Crystal record: MgBeZn2Te4 (Pm)

MgBeZn2Te4 was derived from BeZnTe2 (Pmn21) by replacing 50% of the Be by Mg in an ordered pattern.

Method
VASP relaxed the cell in PBEsol, with PBE PAW potentials (Be, Mg, Zn, Te), a 450 eV cutoff, Gaussian smearing of 0.02 eV. A copy was also relaxed with the hybrid HSE06 (VASP) and the machine-learned potential PET-MAD-S 1.6.

Computing times, on virtual CPUs of a shared Intel Xeon server
Method | k-points | One run
PBEsol (VASP) | 6×3×5 | not given
r2SCAN (GPAW) | 6×3×5 | 12 min on 8 CPUs
DD-RSH-CAM (VASP) | 4×2×3 | not given
HSE06 (VASP) | 4×2×3 | not given
PET-MAD-S 1.6 | n/a | under 1 s on 1 CPU
One run is the wall time to compute the 8-atom cell from scratch, at fixed geometry with those k-points, plus any analysis of its bands, orbitals and charges, which differs between methods. One run of DD-RSH-CAM (VASP) leaves out the run for its permittivity. Semilocal runs correct the energies, forces and stresses of HSE06 (VASP) for a coarse k-mesh, and a single run's time leaves them out.

Spin-orbit coupling is left out of the properties listed below, though the crystal holds Te. The HSE06 k-mesh is coarse, which can put its gap about 0.05 eV off.

Structure
The crystal is monoclinic (Pm). Its primitive cell in POSCAR format:
MgBeZn2Te4
1.0
4.2475 0 0
0 8.5352 -0.002
0 -0.0014 6.1013
Mg Be Zn Te
1 1 2 4
Direct
0 0.6144 0.0004
0.5 0.3681 0.4974
0 0.1354 0.9991
0.5 0.8827 0.5012
0 0.3644 0.7125
0.5 0.612 0.2859
0 0.8845 0.7528
0.5 0.1385 0.254

Properties
Property | Method and value
Band gap (eV) | PBEsol gives 1.77, HSE06 gives 2.68
Formation energy (eV/atom) | PBEsol gives −0.462, HSE06 gives −0.658, PET-MAD-S 1.6 gives −0.664
Volume per atom (Å³) | PBEsol gives 27.65, HSE06 gives 28.28, PET-MAD-S 1.6 gives 28.15
Mean static permittivity | PBEsol gives 10.0
Bulk modulus (GPa) | PBEsol gives 48, PET-MAD-S 1.6 gives 45

In PBEsol the gap is direct; the valence edge is mainly Te p; the conduction edge is mainly Te s and Zn s. VdW-DF2 in the program VASP disagrees on the volume per atom, giving 30.94 Å³.

Stability
At 0 K, PBEsol finds no imaginary vibration at the zone centre. Its PBEsol energy of mixing from BeZnTe2 and MgZnTe2 in the Pmn21 structure is +16 meV/atom.